Tetragonal LaY3Fe4C4 from first principles

LaY3Fe4C4 was modelled from CaFeC (P4/nmm) by replacing 25% of the Ca by La in an ordered pattern, then replacing Ca by Y.

How was it computed?
Structure relaxed by PBEsol in a DFT program. Relaxed separately: the hybrid HSE06 and the machine-learned potential MACE-MPA-0.

Computing times, on virtual CPUs of a shared AMD EPYC server
Method | k-points | One run
PBEsol | 6×6×6 | 52 s on 1 CPU
r2SCAN | 6×6×6 | 59 s on 1 CPU
HSE06 | 6×6×6 | 70 s on 8 CPUs
HISS | 6×6×6 | 98 s on 8 CPUs
MACE-MPA-0 | n/a | under 1 s on 1 CPU
PBEsol+DMFT (w2dynamics) | 8×8×8 | not given
One run is the wall time to compute the 12-atom cell from scratch, at fixed geometry with those k-points, plus any analysis of its bands, orbitals and charges, which differs between methods. DMFT's k-points and times are for primitive cells, which can have fewer atoms, and one run covers its bands and all the iterations of its loop.

The properties listed below are for a state with no moment on Fe. The formation energy's elemental references include diamond-cubic C. HSE06 tends to make a metal's bands too wide and its moments too large, so a GGA is often nearer to measurement. The density of states is a broadened average over interpolated bands, and can be 20% or more from the value at the Fermi level itself.

Where are the atoms?
The crystal is tetragonal (I4mm). Its primitive cell in extended XYZ format, in Å:
12
Lattice="0 0 -4.7688 0 -4.7688 0 -7.8577 2.3844 2.3844" pbc="T T T"
C -6.85 1.192 1.192
C -6.853 -1.192 -1.192
C -0.957 -3.577 -1.192
C -0.957 -1.192 -3.577
La -2.454 -3.577 -3.577
Y -2.293 -1.192 -1.192
Y -5.563 1.192 -1.192
Y -5.563 -1.192 1.192
Fe -7.843 -2.384 -2.384
Fe -7.843 -0.001 -0.001
Fe -7.843 -0.001 -2.384
Fe -7.843 -2.384 -0.001

What does the calculation predict?
Formation energy (eV/atom): PBEsol gives −0.319, HSE06 gives 0.216, MACE-MPA-0 gives −0.240
Volume per atom (Å³): PBEsol gives 14.89, HSE06 gives 15.33, MACE-MPA-0 gives 14.75
Bulk modulus (GPa): PBEsol gives 96, MACE-MPA-0 gives 91
Density of states within 0.4 eV of E_F (states/eV per atom): PBEsol gives 0.86, HSE06 gives 0.46
Shear modulus (GPa): PBEsol gives 52, MACE-MPA-0 gives 48

It has no band gap in PBEsol. It has none in HSE06 or HISS either. Dynamical mean-field theory (PBEsol+DMFT in w2dynamics; U = 6.6 eV and J = 0.82 eV on Fe d; no 4f states) describes the paramagnet at 600 K. Such results depend on U and J. The paramagnet is a Fermi liquid. It has a mass enhancement of 1.2 and no large unscreened d moment.

What is known of its stability?
At 0 K, PBEsol finds no imaginary vibration at the zone centre.